Relaxed structures: Y2ScGaN4

One point defect at a time was put into Y2ScGaN4: Y vacancy; Ga-on-Y antisite; H interstitial. The perfect cell has 32 atoms. Its lattice was held, and the atoms relaxed.

A neutral Y vacancy in Y2ScGaN4 (C2/m), 32-atom cell, spin-polarized, relaxed in r2SCAN:
31
Lattice="-5.3738 -4.9045 -0.059 -4.4575 1.6348 -5.7789 6.2901 -1.6348 -5.661" pbc="T T T"
Y -1.055 -1.643 -9.989
N -3.023 -3.214 -9.192
Ga 1.49 -0.163 -8.41
Ga -3.939 -1.478 -8.345
N 0.241 -4.926 -7.881
N -5.363 -3.205 -7.885
N -0.01 -1.573 -7.857
Y -1.488 -3.315 -7.295
Y 3.914 -1.633 -7.217
Y -1.524 0.063 -7.109
N -3.026 -4.94 -6.532
N -8.503 -3.235 -6.5
N -3.049 -1.589 -6.466
N 2.375 -3.29 -6.215
Sc -4.481 -3.268 -5.77
Sc 0.95 -1.694 -5.757
Sc 0.923 -4.885 -5.644
Sc -4.432 0.076 -5.648
N -0.558 -3.268 -5.23
N 4.836 -1.655 -5.064
N -5.803 -1.597 -5.113
N -0.361 -0.075 -5.067
Y -1.938 -4.89 -4.31
Y -1.967 -1.586 -4.342
N -3.565 -3.283 -3.699
N 1.79 -1.603 -3.493
N -3.743 -0.133 -3.54
Ga -4.99 -1.823 -3.252
Ga -4.977 -4.83 -3.245
N -0.885 -1.669 -2.213
Y -2.501 -3.242 -1.393

A neutral Y vacancy in Y2ScGaN4 (C2/m), 32-atom cell, spin-polarized, relaxed in PBEsol (doubtful):
31
Lattice="-5.3357 -4.8802 -0.0577 -4.425 1.6267 -5.7455 6.2465 -1.6267 -5.63" pbc="T T T"
Y -1.053 -1.67 -9.927
N -2.869 -3.171 -9.184
Ga 1.468 -0.064 -8.446
Ga -3.941 -1.613 -8.339
N 0.19 -4.868 -7.839
N -5.357 -3.21 -7.809
N -0.004 -1.572 -7.809
Y -1.493 -3.29 -7.237
Y 3.852 -1.609 -7.171
Y -1.529 0.061 -7.087
N -3.007 -4.897 -6.455
N -3.032 -1.598 -6.415
N 2.353 -3.264 -6.201
Sc -4.475 -3.269 -5.694
Sc 0.944 -1.67 -5.693
Sc -4.397 0.081 -5.673
Sc 0.937 -4.881 -5.599
N -0.529 -3.249 -5.159
N -5.742 -1.57 -5.103
N 4.832 -1.625 -5.023
N -0.358 -0.088 -5.043
Y -1.94 -4.865 -4.276
Y -1.954 -1.555 -4.301
N -3.527 -3.245 -3.662
N 1.811 -1.618 -3.525
N -3.713 -0.105 -3.53
Ga -4.955 -1.778 -3.203
Ga -4.873 -4.868 -2.984
N -0.883 -1.665 -2.188
Y -2.474 -3.243 -1.397
N -4.1 -4.854 -0.93

A neutral Ga-on-Y antisite in Y2ScGaN4 (C2/m), 32-atom cell, relaxed in r2SCAN:
32
Lattice="-5.3738 -4.9045 -0.059 -4.4575 1.6348 -5.7789 6.2901 -1.6348 -5.661" pbc="T T T"
Y -1.083 -1.607 -9.977
N -2.556 -3.477 -9.327
Ga 1.492 -0.106 -8.421
Ga -4.056 -1.437 -8.315
N -5.32 -3.194 -7.919
N -0.014 -1.579 -7.845
Y -1.468 -3.306 -7.264
Y 3.876 -1.639 -7.2
Y -1.545 0.065 -7.14
N -3.052 -4.926 -6.501
N -3.079 -1.605 -6.482
N -8.338 -3.28 -6.181
N 2.327 -3.309 -6.236
Sc -4.455 -3.268 -5.858
Sc 0.923 -1.718 -5.778
Sc -4.44 0.095 -5.661
Sc 0.981 -4.937 -5.456
N -0.524 -3.29 -5.146
N -5.884 -1.68 -5.06
N 4.855 -1.633 -5.068
N -0.452 0 -5.055
Ga -7.297 -3.069 -4.45
Y -1.961 -4.887 -4.32
Y -1.987 -1.604 -4.335
N -3.572 -3.29 -3.656
N -3.723 -0.134 -3.553
N 1.734 -1.602 -3.481
Ga -4.989 -4.818 -3.302
Ga -4.949 -1.75 -3.206
N -6.267 -3.309 -2.589
N -0.937 -1.649 -2.167
Y -2.563 -3.259 -1.43

A neutral Ga-on-Y antisite in Y2ScGaN4 (C2/m), 32-atom cell, relaxed in PBEsol:
32
Lattice="-5.3357 -4.8802 -0.0577 -4.425 1.6267 -5.7455 6.2465 -1.6267 -5.63" pbc="T T T"
Y -1.077 -1.612 -9.929
N -2.555 -3.432 -9.278
Ga 1.467 -0.068 -8.391
Ga -4.013 -1.47 -8.31
N -5.277 -3.198 -7.874
N -0.009 -1.588 -7.803
Y -1.467 -3.29 -7.215
Y 3.843 -1.626 -7.16
Y -1.532 0.055 -7.106
N -3.029 -4.899 -6.443
N -3.047 -1.602 -6.433
N -8.289 -3.26 -6.175
N 2.308 -3.29 -6.224
Sc -4.423 -3.248 -5.791
Sc 0.917 -1.699 -5.739
Sc -4.412 0.083 -5.645
Sc 0.965 -4.913 -5.462
N -0.514 -3.27 -5.109
N -5.837 -1.667 -5.037
N 4.819 -1.628 -5.044
N -0.461 0.013 -5.018
Ga -7.243 -3.087 -4.431
Y -1.956 -4.869 -4.299
Y -1.982 -1.595 -4.307
N -3.535 -3.269 -3.629
N 1.738 -1.603 -3.476
N -3.679 -0.102 -3.543
Ga -4.955 -4.814 -3.24
Ga -4.916 -1.711 -3.132
N -6.217 -3.286 -2.532
N -0.915 -1.636 -2.156
Y -2.527 -3.247 -1.427

A neutral H interstitial in Y2ScGaN4 (C2/m), 32-atom cell, relaxed in r2SCAN:
33
Lattice="-5.3738 -4.9045 -0.059 -4.4575 1.6348 -5.7789 6.2901 -1.6348 -5.661" pbc="T T T"
H 1.145 -0.011 -10.238
Y -1.069 -1.695 -10.048
N -2.681 -3.302 -9.321
Ga 1.427 -0.048 -8.164
N 0.085 -4.928 -7.964
N -5.285 -3.351 -7.982
N 0.093 -1.648 -7.907
Y -1.501 -3.286 -7.212
Y 3.848 -1.718 -7.21
Y -1.551 -0.042 -7.208
N -3.022 -4.956 -6.466
N -8.39 -3.317 -6.495
N -3.01 -1.689 -6.418
N 2.39 -3.322 -6.348
Sc 0.979 -4.902 -5.906
Sc -4.404 -0.104 -5.937
Sc -4.445 -3.292 -5.765
Sc 0.951 -1.714 -5.707
N 4.885 -1.682 -5.189
N -0.439 -3.331 -5.071
N -5.823 -1.684 -5.114
N -0.452 -0.044 -5.038
Y -7.439 -3.317 -4.393
Y -1.98 -4.947 -4.341
Y -1.978 -1.689 -4.337
N -3.57 -3.341 -3.65
N 1.805 -1.678 -3.589
N -3.612 -0.064 -3.623
Ga -4.941 -1.66 -3.151
Ga 0.436 -0.035 -3.069
Ga 0.456 -3.36 -3.045
N -0.831 -1.715 -2.235
Y -2.443 -3.334 -1.5

A neutral H interstitial in Y2ScGaN4 (C2/m), 32-atom cell, relaxed in PBEsol:
33
Lattice="-5.3357 -4.8802 -0.0577 -4.425 1.6267 -5.7455 6.2465 -1.6267 -5.63" pbc="T T T"
H 1.181 -0.016 -10.185
Y -1.061 -1.687 -9.994
N -2.665 -3.296 -9.28
Ga 1.426 -0.047 -8.128
N 0.079 -4.908 -7.916
N -5.251 -3.328 -7.929
N 0.09 -1.646 -7.863
Y -1.489 -3.273 -7.174
Y 3.822 -1.705 -7.169
Y -1.53 -0.043 -7.168
N -8.338 -3.301 -6.471
N -2.996 -4.933 -6.418
N -2.997 -1.682 -6.396
N 2.368 -3.303 -6.317
Sc 0.965 -4.874 -5.863
Sc -4.378 -0.105 -5.898
Sc -4.416 -3.281 -5.731
Sc 0.94 -1.701 -5.671
N 4.852 -1.675 -5.157
N -0.445 -3.31 -5.06
N -5.788 -1.677 -5.1
N -0.455 -0.045 -5.028
Y -7.381 -3.302 -4.376
Y -1.962 -4.921 -4.316
Y -1.965 -1.68 -4.318
N -3.54 -3.32 -3.632
N 1.797 -1.672 -3.57
N -3.587 -0.055 -3.614
Ga -4.903 -1.654 -3.11
Ga 0.46 -3.336 -2.986
Ga 0.442 -0.039 -3.014
N -0.831 -1.701 -2.22
Y -2.425 -3.316 -1.493
